Sr2Cu3S4O (Imm2)

This crystal was modelled from Sr2Cu3O5 (Immm) by replacing 80% of the O by S in an ordered pattern.

The geometry is from r2SCAN (VASP, 520 eV cutoff) under symmetry constraints. Values from PBEsol (VASP) and the machine-learned potential MACE-MPA-0 follow a separate relaxation.

Computing times, on virtual CPUs of a shared Intel Xeon server
Method | k-points | One run
r2SCAN (VASP) | 8×8×8 | 4.6 min on 12 CPUs
PBEsol (VASP) | 8×8×8 | 2.3 min on 6 CPUs
v2-sregTM (VASP) | 8×8×8 | 5.5 min on 8 CPUs
MACE-MPA-0 | n/a | under 1 s on 1 CPU
One run is the wall time to compute the 10-atom cell from scratch, at fixed geometry with those k-points, plus any analysis of its bands, orbitals and charges, which differs between methods.

A machine-learned potential finds that this structure, once disturbed, distorts and gains at least 52 meV per atom. The formation energy's elemental references include the S8 molecule. The density of states is a broadened average over interpolated bands, and can be 20% or more from the value at the Fermi level itself.

The crystal is orthorhombic (Imm2). Its primitive cell in fractional coordinates:
a, b, c = 3.858, 4.64, 10.837 Å; α, β, γ = 102.36°, 100.25°, 90°
S 0.9952 0.4952 0.9905
S 0.8921 0.8921 0.7842
S 0.1102 0.1102 0.2204
S 0.232 0.732 0.4641
O 0.7726 0.2726 0.5452
Cu 0.001 0.001 0.002
Cu 0.7832 0.7832 0.5663
Cu 0.2287 0.2287 0.4574
Sr 0.6071 0.6071 0.2142
Sr 0.3779 0.3779 0.7558

Formation energy (eV/atom): r2SCAN gives −1.083, PBEsol gives −0.958, MACE-MPA-0 gives −0.944
Volume per atom (Å³): r2SCAN gives 18.63, PBEsol gives 18.01, MACE-MPA-0 gives 19.23
Density of states within 0.4 eV of E_F (states/eV per atom): r2SCAN gives 0.48, PBEsol gives 0.52

It has no band gap in r2SCAN, and the states at the Fermi level are mainly Cu d and S p. The hybrid HSE06 in the program VASP has no result, as it failed a test of convergence.

At 0 K, MACE-MPA-0 finds it unstable, with imaginary vibration at the zone centre (down to 91i cm⁻¹).